Relaxed structures from a DFT study of Na on Y's site in Y2O3 (Ia-3)

They can include metastable forms and reference structures, such as a clean host or a free molecule. Learned potentials proposed many of the starting structures, and made any amorphous part.

A periodic cell (NaO48Y31, charge +4), relaxed in DD-RSH-CAM:
80
Lattice="0 0 -10.6087 0 10.6087 0 10.6087 0 0" pbc="T T T"
Y 2.715 2.992 -10.551
Y 2.938 8.182 -10.595
Na 10.03 0.165 -10.37
O 1.459 9.858 -9.826
O 3.84 1.384 -9.567
O 6.758 3.927 -9.57
O 1.571 6.722 -9.595
O 6.588 1.074 -9.158
O 1.078 3.836 -9.244
O 3.908 4.246 -9.156
O 9.264 6.279 -9.193
O 6.337 6.763 -9.243
O 4.244 9.102 -9.209
O 9.272 1.709 -9.075
O 9.04 9.162 -8.65
Y 0.058 7.641 -8.369
Y 5.293 2.684 -8.318
Y 7.603 5.255 -7.961
Y 3.081 0.084 -7.941
Y 2.358 5.254 -7.944
Y 8.08 0.344 -7.79
Y 10.594 2.672 -7.642
Y 5.297 7.93 -7.602
O 9.372 9.072 -7.226
O 1.386 0.977 -6.828
O 9.238 4.262 -6.785
O 3.908 6.341 -6.778
O 6.634 9.581 -6.751
O 4.251 1.475 -6.711
O 6.366 3.796 -6.696
O 1.026 6.786 -6.688
O 1.515 3.907 -6.371
O 6.764 6.67 -6.38
O 3.772 9.226 -6.347
O 9.188 1.402 -6.213
Y 2.693 2.342 -5.336
Y 7.952 3.027 -5.279
Y 0.02 5.231 -5.325
Y 5.307 5.283 -5.315
Y 2.689 7.576 -5.282
Y 7.833 8.285 -5.346
Y 5.298 10.597 -5.299
Y 0.085 0.12 -5.228
O 6.784 1.377 -4.292
O 3.835 3.902 -4.272
O 9.109 6.671 -4.327
O 1.491 9.193 -4.088
O 9.23 9.518 -4.042
O 3.953 1.067 -3.851
O 1.127 1.466 -3.883
O 9.565 3.817 -3.919
O 4.259 6.749 -3.924
O 6.348 9.085 -3.935
O 6.702 4.272 -3.809
O 1.361 6.313 -3.822
Y 10.485 7.847 -3.189
Y 5.339 2.658 -3.012
Y 2.51 10.605 -2.789
Y 7.623 0.017 -2.683
Y 3.001 5.228 -2.676
Y 8.3 5.295 -2.688
Y 10.502 2.63 -2.36
Y 5.355 7.891 -2.361
O 9.133 1.147 -1.595
O 1.402 4.05 -1.493
O 6.745 6.34 -1.464
O 3.935 9.449 -1.531
O 6.302 1.43 -1.425
O 4.257 3.778 -1.385
O 9.663 6.908 -1.387
O 9.122 3.979 -1.087
O 3.876 6.618 -1.091
O 6.883 9.211 -0.994
O 1.594 0.924 -0.883
O 1.302 10.187 -0.577
Y 0.038 5.218 -0.086
Y 5.339 0.016 -0.027
Y 7.907 2.36 -0.047
Y 5.325 5.247 -0.023
Y 7.882 7.507 -0.027

A periodic cell (NaO48Y31, charge +3, net moment 3 μB), relaxed in DD-RSH-CAM:
80
Lattice="0 0 -10.6087 0 10.6087 0 10.6087 0 0" pbc="T T T"
Y 5.321 0.024 -10.595
Y 0.015 5.278 -10.573
Y 5.34 5.28 -10.602
Y 7.91 2.361 -10.492
Y 2.745 3.099 -10.539
Y 2.869 8.2 -10.39
Na 0.274 0.265 -10.093
O 3.788 1.379 -9.586
O 1.519 6.616 -9.569
O 6.808 3.921 -9.538
O 8.981 9.226 -9.47
O 1.068 3.811 -9.212
O 9.236 6.403 -9.154
O 6.357 6.772 -9.234
O 4.373 9.13 -9.189
O 6.626 1.06 -9.106
O 9.407 1.595 -9.132
O 3.958 4.271 -9.09
O 1.524 9.382 -9.087
Y 5.295 2.66 -8.258
Y 0.102 7.924 -8.282
Y 8.258 0.121 -7.865
Y 2.33 5.282 -7.919
Y 7.626 5.309 -7.944
Y 3.005 10.596 -7.933
Y 10.602 2.664 -7.598
Y 5.327 7.933 -7.575
O 1.379 1.027 -6.782
O 9.232 4.262 -6.784
O 3.923 6.349 -6.76
O 9.563 9.147 -6.765
O 6.68 9.565 -6.778
O 4.249 1.488 -6.687
O 6.364 3.815 -6.68
O 1.066 6.79 -6.679
O 6.788 6.67 -6.361
O 9.154 1.391 -6.275
O 1.495 3.92 -6.336
O 3.803 9.22 -6.321
Y 7.933 8.303 -5.378
Y 5.304 0.001 -5.343
Y 2.676 2.326 -5.329
Y 7.945 2.999 -5.312
Y 0.013 5.295 -5.346
Y 5.31 5.289 -5.302
Y 2.669 7.588 -5.28
Y 10.607 10.599 -5.32
O 6.79 1.356 -4.266
O 9.103 6.666 -4.287
O 3.849 3.895 -4.24
O 1.449 9.176 -4.101
O 1.105 1.491 -3.868
O 9.584 3.835 -3.935
O 4.243 6.756 -3.903
O 6.3 9.101 -3.93
O 9.157 9.522 -3.934
O 3.962 1.036 -3.829
O 6.71 4.238 -3.819
O 1.353 6.32 -3.808
Y 10.462 7.858 -3.13
Y 5.353 2.651 -2.989
Y 2.436 0.014 -2.795
Y 3.027 5.28 -2.658
Y 8.283 5.272 -2.667
Y 7.517 10.492 -2.744
Y 0.054 2.814 -2.433
Y 5.266 7.909 -2.303
O 9.612 0.731 -1.703
O 10.323 10.252 -1.705
O 1.413 4.185 -1.484
O 6.702 6.325 -1.496
O 6.5 1.438 -1.395
O 4.311 3.808 -1.369
O 9.612 6.786 -1.401
O 3.749 9.475 -1.427
O 9.149 3.81 -1.109
O 6.743 9.19 -1.065
O 1.819 1.273 -0.974
O 3.856 6.636 -1.02
Y 7.903 7.538 -0.051

A periodic cell (NaO48Y31, charge +4), relaxed in HSE06:
80
Lattice="0 0 -10.6087 0 10.6087 0 10.6087 0 0" pbc="T T T"
Y 2.707 2.984 -10.554
Na 9.968 0.112 -10.375
O 1.414 9.828 -9.749
O 3.832 1.371 -9.58
O 6.767 3.93 -9.577
O 1.582 6.714 -9.609
O 6.584 1.075 -9.165
O 1.077 3.829 -9.247
O 3.909 4.246 -9.155
O 9.281 6.296 -9.176
O 6.337 6.766 -9.244
O 4.243 9.093 -9.221
O 9.274 1.706 -9.077
O 9.027 9.17 -8.644
Y 0.085 7.683 -8.386
Y 5.292 2.685 -8.32
Y 3.075 0.075 -7.951
Y 7.614 5.255 -7.964
Y 2.36 5.258 -7.949
Y 8.068 0.364 -7.779
Y 10.598 2.668 -7.648
Y 5.3 7.925 -7.61
O 9.392 9.097 -7.2
O 1.384 0.976 -6.839
O 9.242 4.264 -6.788
O 3.915 6.338 -6.788
O 6.629 9.579 -6.766
O 4.254 1.477 -6.714
O 6.368 3.783 -6.695
O 1.027 6.813 -6.688
O 1.519 3.917 -6.372
O 6.775 6.661 -6.381
O 3.764 9.23 -6.35
O 9.191 1.408 -6.203
Y 7.838 8.28 -5.356
Y 2.694 2.347 -5.34
Y 7.957 3.031 -5.275
Y 0.019 5.242 -5.329
Y 5.306 5.28 -5.325
Y 2.69 7.579 -5.283
Y 5.296 10.594 -5.302
Y 0.081 0.111 -5.244
O 6.788 1.374 -4.306
O 3.834 3.905 -4.277
O 9.104 6.675 -4.318
O 1.5 9.199 -4.088
O 9.232 9.522 -4.04
O 3.951 1.064 -3.852
O 1.123 1.469 -3.887
O 9.576 3.822 -3.918
O 4.266 6.75 -3.929
O 6.349 9.078 -3.94
O 6.7 4.28 -3.804
O 1.358 6.315 -3.814
Y 10.492 7.86 -3.175
Y 5.34 2.657 -3.015
Y 2.504 0.004 -2.788
Y 7.628 0.014 -2.693
Y 2.995 5.227 -2.677
Y 8.298 5.292 -2.685
Y 10.501 2.623 -2.362
Y 5.359 7.886 -2.365
O 9.146 1.129 -1.597
O 1.4 4.045 -1.5
O 6.749 6.342 -1.466
O 3.938 9.46 -1.544
O 6.306 1.434 -1.43
O 4.258 3.767 -1.383
O 9.68 6.935 -1.365
O 9.119 3.985 -1.079
O 3.872 6.618 -1.096
O 6.899 9.218 -0.992
O 1.566 0.901 -0.847
O 1.283 10.143 -0.529
Y 7.907 2.36 -0.053
Y 0.045 5.228 -0.079
Y 5.341 0.012 -0.035
Y 5.324 5.246 -0.025
Y 7.889 7.516 -0.015
Y 2.928 8.19 -0.003

A periodic cell (NaO48Y31), relaxed in HSE06:
80
Lattice="0 0 -10.6087 0 10.6087 0 10.6087 0 0" pbc="T T T"
Y 7.972 7.622 -10.579
Y 2.724 3.014 -10.534
Y 2.652 8.401 -10.534
Na 10.345 0.029 -10.391
O 3.784 1.359 -9.585
O 6.763 3.937 -9.575
O 1.491 6.68 -9.627
O 8.967 9.132 -9.394
O 1.079 3.804 -9.232
O 9.242 6.266 -9.16
O 6.347 6.79 -9.223
O 4.278 9.109 -9.234
O 6.636 1.031 -9.126
O 9.395 1.654 -9.125
O 3.903 4.247 -9.142
O 1.453 9.421 -8.954
Y 5.319 2.642 -8.317
Y 10.58 7.976 -8.301
Y 8.301 0.029 -7.968
Y 2.288 5.335 -7.976
Y 7.615 5.291 -7.976
Y 2.975 10.59 -7.938
Y 10.584 2.658 -7.616
Y 5.325 7.961 -7.61
O 1.384 1.071 -6.789
O 9.232 4.281 -6.77
O 3.934 6.346 -6.814
O 6.692 9.571 -6.796
O 4.268 1.506 -6.706
O 6.349 3.808 -6.692
O 1.042 6.777 -6.682
O 9.584 9.134 -6.638
O 1.506 3.959 -6.353
O 6.81 6.688 -6.351
O 9.142 1.394 -6.285
O 3.827 9.228 -6.313
Y 5.354 0.029 -5.345
Y 10.603 0.017 -5.323
Y 2.675 2.351 -5.347
Y 7.965 3.014 -5.304
Y 0.017 5.298 -5.311
Y 5.317 5.311 -5.311
Y 2.663 7.576 -5.326
Y 7.951 8.329 -5.321
O 6.809 1.404 -4.269
O 3.83 3.947 -4.255
O 1.486 9.17 -4.257
O 9.146 6.718 -4.244
O 4.002 1.107 -3.884
O 1.125 1.485 -3.929
O 9.578 3.813 -3.918
O 4.248 6.774 -3.924
O 6.332 9.118 -3.947
O 6.711 4.294 -3.816
O 1.366 6.342 -3.772
O 9.223 9.573 -3.817
Y 10.541 7.961 -3.072
Y 5.34 2.681 -3.006
Y 2.483 10.554 -2.89
Y 7.597 0.02 -2.643
Y 2.991 5.28 -2.634
Y 8.318 5.314 -2.64
Y 10.527 2.575 -2.364
Y 5.315 7.941 -2.31
O 9.098 1.182 -1.59
O 1.409 4.024 -1.487
O 6.701 6.338 -1.492
O 3.941 9.524 -1.529
O 6.274 1.477 -1.389
O 4.267 3.818 -1.365
O 9.664 6.872 -1.377
O 1.129 9.777 -1.258
O 1.43 0.65 -1.105
O 9.119 3.971 -1.063
O 6.798 9.216 -1.055
O 3.782 6.695 -1.041
Y 7.952 2.316 -0.016
Y 0.014 5.272 -0.009
Y 5.307 5.332 -0.005
Y 5.321 10.6 -0.016

A periodic cell (NaO48Y31, charge +4, net moment 2 μB), relaxed in DD-RSH-CAM:
80
Lattice="0 0 -10.6087 0 10.6087 0 10.6087 0 0" pbc="T T T"
Y 7.919 7.584 -10.594
Y 2.873 8.236 -10.558
Na 9.929 10.571 -10.569
Y 2.74 3.009 -10.517
O 1.455 9.983 -9.682
O 3.915 1.386 -9.571
O 6.749 3.948 -9.568
O 1.461 6.816 -9.558
O 8.957 9.094 -9.362
O 9.401 1.703 -9.244
O 1.055 3.812 -9.224
O 6.322 6.771 -9.226
O 4.262 9.117 -9.208
O 6.78 1.095 -9.144
O 3.9 4.256 -9.128
O 9.231 6.261 -9.141
Y 5.326 2.67 -8.289
Y 10.455 7.843 -8.293
Y 3.075 0.087 -7.943
Y 2.298 5.333 -7.948
Y 7.595 5.295 -7.938
Y 8.254 10.518 -7.872
Y 5.3 7.914 -7.592
Y 0.052 2.694 -7.539
O 1.403 0.995 -6.793
O 9.232 4.24 -6.794
O 3.9 6.347 -6.778
O 6.675 9.532 -6.793
O 4.26 1.476 -6.721
O 6.36 3.811 -6.695
O 1.027 6.792 -6.692
O 9.592 9.098 -6.622
O 9.176 1.359 -6.368
O 1.496 3.915 -6.357
O 6.783 6.675 -6.354
O 3.771 9.233 -6.361
Y 0 5.291 -5.352
Y 5.307 10.592 -5.356
Y 2.685 2.324 -5.328
Y 7.95 2.979 -5.338
Y 5.299 5.288 -5.314
Y 2.658 7.58 -5.289
Y 7.927 8.272 -5.323
Y 10.604 10.599 -5.28
O 6.773 1.356 -4.314
O 3.836 3.894 -4.258
O 9.106 6.666 -4.278
O 9.569 3.828 -3.96
O 6.313 9.088 -3.967
O 1.49 9.17 -4.045
O 3.97 1.047 -3.869
O 1.14 1.476 -3.863
O 4.237 6.744 -3.919
O 6.707 4.238 -3.837
O 1.354 6.288 -3.821
O 9.216 9.541 -3.781
Y 10.496 7.816 -3.127
Y 5.335 2.67 -3.034
Y 2.503 0.004 -2.798
Y 7.497 10.53 -2.766
Y 3.01 5.251 -2.67
Y 8.268 5.29 -2.678
Y 0.017 2.779 -2.458
Y 5.319 7.894 -2.344
O 9.201 1.137 -1.746
O 1.426 4.103 -1.467
O 6.696 6.321 -1.495
O 3.923 9.493 -1.493
O 6.395 1.463 -1.42
O 4.278 3.78 -1.373
O 9.639 6.836 -1.378
O 9.133 3.895 -1.111
O 3.822 6.657 -1.053
O 6.794 9.205 -1.08
O 1.565 0.933 -0.853
O 1.362 10.199 -0.463
Y 7.785 2.468 -0.047
Y 0.018 5.278 -0.01
Y 5.298 5.305 -0.009
Y 5.379 10.595 -0.001
